Relaxed structures: B3Si

In B3Si, one B atom in 24 (site 2 of 4) was replaced by Cr, Pd or Pt. All runs used one cell of 32 atoms, in which the atoms and the lattice relaxed.

Cr substituting for B (site 2 of 4) in B3Si (Imma), 1 in 24, spin-polarized, relaxed in r2SCAN:
32
Lattice="0 0.0954 -6.2588 4.1675 -6.3814 -3.0335 -4.1675 -6.4768 3.2252" pbc="T T T"
B 2.7 -6.412 -7.048
B 3.241 -4.959 -6.168
Si 0 -4.369 -6.159
Si 0 -1.938 -6.217
B 2.702 -6.381 -5.16
Cr 0 -11.84 -4.848
B 0 -7.297 -4.386
B 0 -5.492 -4.431
B 0 -0.997 -4.446
B -1.469 -6.394 -3.965
B 1.469 -6.394 -3.965
Si -1.869 -3.194 -3.443
Si 1.869 -3.194 -3.443
B -0.927 -7.83 -2.987
B 0.927 -7.83 -2.987
B -0.921 -4.942 -3.034
B 0.921 -4.942 -3.034
B -0.943 -1.443 -3.049
B 0.943 -1.443 -3.049
Si -1.92 -9.637 -2.57
Si 1.92 -9.637 -2.57
B -1.49 -6.364 -2.068
B 1.49 -6.364 -2.068
B 0 -7.195 -1.606
B 0 -5.427 -1.632
B 0 -0.92 -1.647
B 0 -11.939 -1.538
B -2.7 -6.507 -0.789
Si 0 -10.373 -0.222
Si 0 -8.163 0.078
B -3.241 -5.055 0.091
B -2.702 -6.476 1.099

Cr substituting for B (site 2 of 4) in B3Si (Imma), 1 in 24, spin-polarized, relaxed in PBEsol:
32
Lattice="0 0.0908 -6.2538 4.1334 -6.3699 -3.0356 -4.1334 -6.4608 3.2182" pbc="T T T"
B 2.676 -6.402 -7.046
B 3.214 -4.954 -6.169
Si 0 -4.368 -6.153
Si 0 -1.928 -6.217
B 2.673 -6.372 -5.168
Cr 0 -11.804 -4.833
B 0 -7.287 -4.379
B 0 -5.487 -4.43
B 0 -0.99 -4.447
B -1.463 -6.384 -3.96
B 1.463 -6.384 -3.96
Si -1.852 -3.188 -3.441
Si 1.852 -3.188 -3.441
B -0.925 -7.815 -2.985
B 0.925 -7.815 -2.985
B -0.916 -4.935 -3.037
B 0.916 -4.935 -3.037
B -0.937 -1.44 -3.049
B 0.937 -1.44 -3.049
Si -1.902 -9.617 -2.575
Si 1.902 -9.617 -2.575
B -1.488 -6.347 -2.079
B 1.488 -6.347 -2.079
B 0 -0.917 -1.652
B 0 -7.181 -1.61
B 0 -5.418 -1.635
B 0 -11.927 -1.545
B -2.676 -6.493 -0.792
Si 0 -10.369 -0.245
Si 0 -8.148 0.079
B -3.214 -5.045 0.085
B -2.673 -6.463 1.086

Cr substituting for B (site 2 of 4) in B3Si (Imma), 1 in 24, spin-polarized, relaxed in r2SCAN+rVV10:
32
Lattice="0 0.0967 -6.2492 4.1596 -6.3771 -3.0275 -4.1596 -6.4738 3.2217" pbc="T T T"
B 2.694 -6.409 -7.036
B 3.234 -4.953 -6.162
Si 0 -1.936 -6.208
Si 0 -4.365 -6.148
B 2.695 -6.373 -5.152
Cr 0 -11.84 -4.846
B 0 -7.292 -4.379
B 0 -5.486 -4.423
B 0 -1.001 -4.438
B -1.468 -6.388 -3.957
B 1.468 -6.388 -3.957
Si -1.867 -3.191 -3.434
Si 1.867 -3.191 -3.434
B -0.928 -7.826 -2.983
B 0.928 -7.826 -2.983
B -0.921 -4.937 -3.026
B 0.921 -4.937 -3.026
B -0.943 -1.442 -3.04
B 0.943 -1.442 -3.04
Si -1.918 -9.631 -2.567
Si 1.918 -9.631 -2.567
B -1.49 -6.361 -2.064
B 1.49 -6.361 -2.064
B 0 -7.192 -1.603
B 0 -5.425 -1.626
B 0 -0.916 -1.642
B 0 -11.929 -1.532
B -2.694 -6.505 -0.786
Si 0 -10.366 -0.215
Si 0 -8.157 0.079
B -3.234 -5.05 0.087
B -2.695 -6.47 1.097

Pd substituting for B (site 2 of 4) in B3Si (Imma), 1 in 24, relaxed in r2SCAN:
32
Lattice="0 0.0612 -6.2178 4.2035 -6.4061 -3.0475 -4.2035 -6.4674 3.1703" pbc="T T T"
B 2.677 -6.477 -7.03
Si 0 -4.409 -6.162
Si 0 -1.976 -6.187
B 3.224 -4.957 -6.136
B 2.728 -6.416 -5.171
Pd 0 -11.86 -4.868
B 0 -7.319 -4.406
B 0 -5.521 -4.45
B 0 -1.058 -4.428
B -1.475 -6.419 -3.986
B 1.475 -6.419 -3.986
Si -1.873 -3.203 -3.428
Si 1.873 -3.203 -3.428
B -0.922 -4.971 -3.058
B 0.922 -4.971 -3.058
B -0.934 -7.856 -3.019
B 0.934 -7.856 -3.019
B -0.95 -1.461 -3.03
B 0.95 -1.461 -3.03
Si -1.947 -9.642 -2.603
Si 1.947 -9.642 -2.603
B -1.484 -6.403 -2.086
B 1.484 -6.403 -2.086
B 0 -5.461 -1.655
B 0 -11.965 -1.583
B 0 -7.242 -1.645
B 0 -0.926 -1.643
B -2.677 -6.538 -0.812
Si 0 -10.405 -0.222
Si 0 -8.188 0.045
B -3.224 -5.018 0.082
B -2.728 -6.477 1.047

Pd substituting for B (site 2 of 4) in B3Si (Imma), 1 in 24, relaxed in PBEsol:
32
Lattice="0 0.0535 -6.2071 4.1735 -6.4016 -3.0502 -4.1735 -6.4551 3.1569" pbc="T T T"
B 2.658 -6.477 -7.024
Si 0 -4.414 -6.155
Si 0 -1.977 -6.175
B 3.206 -4.959 -6.136
B 2.705 -6.413 -5.177
Pd 0 -11.85 -4.884
B 0 -7.312 -4.399
B 0 -5.522 -4.448
B 0 -1.062 -4.418
B -1.469 -6.415 -3.982
B 1.469 -6.415 -3.982
Si -1.856 -3.202 -3.419
Si 1.856 -3.202 -3.419
B -0.917 -4.971 -3.059
B 0.917 -4.971 -3.059
B -0.934 -7.848 -3.02
B 0.934 -7.848 -3.02
B -0.945 -1.46 -3.021
B 0.945 -1.46 -3.021
Si -1.929 -9.634 -2.61
Si 1.929 -9.634 -2.61
B -1.481 -6.396 -2.096
B 1.481 -6.396 -2.096
B 0 -7.235 -1.654
B 0 -5.461 -1.659
B 0 -11.964 -1.593
B 0 -0.924 -1.64
B -2.658 -6.531 -0.817
Si 0 -10.391 -0.265
Si 0 -8.171 0.041
B -3.206 -5.013 0.071
B -2.705 -6.466 1.03

Pd substituting for B (site 2 of 4) in B3Si (Imma), 1 in 24, relaxed in r2SCAN+rVV10:
32
Lattice="0 0.061 -6.2096 4.1963 -6.4023 -3.0437 -4.1963 -6.4633 3.1659" pbc="T T T"
B 2.672 -6.474 -7.021
Si 0 -4.406 -6.154
Si 0 -1.975 -6.179
B 3.218 -4.952 -6.131
B 2.723 -6.411 -5.165
Pd 0 -11.855 -4.867
B 0 -7.314 -4.4
B 0 -5.517 -4.444
B 0 -1.06 -4.422
B -1.474 -6.414 -3.98
B 1.474 -6.414 -3.98
Si -1.872 -3.201 -3.42
Si 1.872 -3.201 -3.42
B -0.922 -4.967 -3.052
B 0.922 -4.967 -3.052
B -0.935 -7.853 -3.017
B 0.935 -7.853 -3.017
B -0.949 -1.461 -3.023
B 0.949 -1.461 -3.023
Si -1.945 -9.636 -2.602
Si 1.945 -9.636 -2.602
B -1.483 -6.4 -2.084
B 1.483 -6.4 -2.084
B 0 -5.458 -1.651
B 0 -11.956 -1.58
B 0 -7.239 -1.643
B 0 -0.924 -1.639
B -2.672 -6.535 -0.811
Si 0 -10.398 -0.224
Si 0 -8.183 0.045
B -3.218 -5.013 0.079
B -2.723 -6.472 1.044

Pt substituting for B (site 2 of 4) in B3Si (Imma), 1 in 24, relaxed in r2SCAN:
32
Lattice="0 0.0667 -6.2286 4.22 -6.402 -3.0476 -4.22 -6.4687 3.181" pbc="T T T"
B 2.672 -6.474 -7.041
Si 0 -4.409 -6.174
Si 0 -1.97 -6.206
B 3.193 -4.947 -6.123
B 2.736 -6.417 -5.174
Pt 0 -11.803 -4.777
B 0 -5.523 -4.458
B 0 -7.322 -4.419
B 0 -1.035 -4.444
B -1.478 -6.421 -3.991
B 1.478 -6.421 -3.991
Si -1.874 -3.202 -3.431
Si 1.874 -3.202 -3.431
B -0.921 -4.971 -3.066
B 0.921 -4.971 -3.066
B -0.934 -7.858 -3.027
B 0.934 -7.858 -3.027
B -0.945 -1.46 -3.04
B 0.945 -1.46 -3.04
Si -1.972 -9.624 -2.591
Si 1.972 -9.624 -2.591
B -1.479 -6.407 -2.092
B 1.479 -6.407 -2.092
B 0 -7.244 -1.652
B 0 -5.462 -1.662
B 0 -0.918 -1.653
B 0 -11.953 -1.579
B -2.672 -6.54 -0.812
Si 0 -10.407 -0.199
Si 0 -8.19 0.033
B -3.193 -5.013 0.105
B -2.736 -6.483 1.054

Pt substituting for B (site 2 of 4) in B3Si (Imma), 1 in 24, relaxed in PBEsol:
32
Lattice="0 0.0611 -6.2185 4.1898 -6.3965 -3.0483 -4.1898 -6.4576 3.1702" pbc="T T T"
B 2.651 -6.472 -7.032
Si 0 -4.412 -6.165
Si 0 -1.969 -6.195
B 3.177 -4.947 -6.121
B 2.713 -6.412 -5.177
Pt 0 -11.793 -4.792
B 0 -5.523 -4.454
B 0 -7.314 -4.41
B 0 -1.039 -4.435
B -1.472 -6.415 -3.985
B 1.472 -6.415 -3.985
Si -1.858 -3.2 -3.421
Si 1.858 -3.2 -3.421
B -0.917 -4.97 -3.065
B 0.917 -4.97 -3.065
B -0.933 -7.849 -3.026
B 0.933 -7.849 -3.026
B -0.941 -1.458 -3.031
B 0.941 -1.458 -3.031
Si -1.953 -9.615 -2.594
Si 1.953 -9.615 -2.594
B -1.477 -6.399 -2.1
B 1.477 -6.399 -2.1
B 0 -7.236 -1.66
B 0 -5.46 -1.664
B 0 -11.952 -1.585
B 0 -0.916 -1.65
B -2.651 -6.533 -0.814
Si 0 -10.393 -0.236
Si 0 -8.17 0.031
B -3.177 -5.008 0.098
B -2.713 -6.473 1.041

Pt substituting for B (site 2 of 4) in B3Si (Imma), 1 in 24, relaxed in r2SCAN+rVV10:
32
Lattice="0 0.0669 -6.2204 4.2127 -6.3979 -3.0433 -4.2127 -6.4649 3.1771" pbc="T T T"
B 2.666 -6.47 -7.031
Si 0 -4.406 -6.165
B 3.187 -4.942 -6.117
B 2.731 -6.411 -5.168
Pt 0 -11.797 -4.774
B 0 -5.518 -4.452
B 0 -7.317 -4.413
B 0 -1.037 -4.439
B -1.477 -6.416 -3.985
B 1.477 -6.416 -3.985
Si -1.873 -3.199 -3.423
Si 1.873 -3.199 -3.423
B -0.921 -4.967 -3.06
B 0.921 -4.967 -3.06
B -0.935 -7.854 -3.024
B 0.935 -7.854 -3.024
B -0.945 -1.46 -3.034
B 0.945 -1.46 -3.034
Si -1.97 -9.618 -2.59
Si 1.97 -9.618 -2.59
B -1.479 -6.403 -2.09
B 1.479 -6.403 -2.09
B 0 -5.459 -1.658
B 0 -11.945 -1.574
B 0 -7.241 -1.65
B 0 -0.917 -1.649
B -2.666 -6.537 -0.811
Si 0 -10.4 -0.2
Si 0 -8.184 0.034
Si 0 -2.035 0.021
B -3.187 -5.009 0.103
B -2.731 -6.478 1.052
